Trigonal LaAuAsH from first principles

The starting structure is a calculated one from the Alexandria database (agm005180763).

Our DFT code relaxed the cell in PBEsol, with our DFT code's soft PAW datasets, plane waves to 420 eV, Gaussian smearing of 0.02 eV. That geometry also served for the hybrid HSE06 (VASP) and r2SCAN (VASP). A copy was also relaxed with the machine-learned potential PET-OMat-S.

Computing times, on virtual CPUs of a shared AMD EPYC server
Method | k-points | One run
PBEsol (our DFT code) | 8×8×7 | 18 s on 1 CPU
r2SCAN (VASP) | 8×8×7 | not given
v2-sregTM (VASP) | 8×8×7 | not given
sX-LDA (VASP) | 4×4×4 | not given
HSE06 (VASP) | 4×4×4 | not given
PET-OMat-S | n/a | under 1 s on 1 CPU
One run is the wall time to compute the 4-atom cell from scratch, at fixed geometry with those k-points, plus any analysis of its bands, orbitals and charges, which differs between methods. Semilocal runs correct the energies, forces and stresses of HSE06 (VASP) for a coarse k-mesh, and a single run's time leaves them out.

The HSE06 k-mesh is coarse, which can put its gap about 0.1 eV off.

Band gap (eV): PBEsol gives 0.20, HSE06 gives 0.74, r2SCAN gives 0.43
Formation energy (eV/atom): PBEsol gives −0.837, PET-OMat-S gives −0.809
Volume per atom (Å³): PBEsol gives 18.06, PET-OMat-S gives 18.99
Bulk modulus (GPa): PBEsol gives 89, PET-OMat-S gives 76
Harmonic-mean electron mass (m_e): r2SCAN gives 0.637
Harmonic-mean hole mass (m_e): HSE06 gives 0.15, r2SCAN gives 0.18
Shear modulus (GPa): PBEsol gives 49, PET-OMat-S gives 38
Debye temperature from elasticity (K): PBEsol gives 287, PET-OMat-S gives 255
Highest TO phonon at Γ (cm⁻¹): PBEsol gives 1262, PET-OMat-S gives 1274

At 0 K, PBEsol finds no imaginary vibration at the zone centre.

The crystal is trigonal (P3m1). Its primitive cell in extended XYZ format, in Å:
4
Lattice="4.3375 0 0 -2.1687 3.7564 0 0 0 4.434" pbc="T T T"
H 0 2.504 0.26
As 2.169 1.252 2.678
La 0 0 0.018
Au 0 2.504 2.041

La has 3 H at 2.52 Å.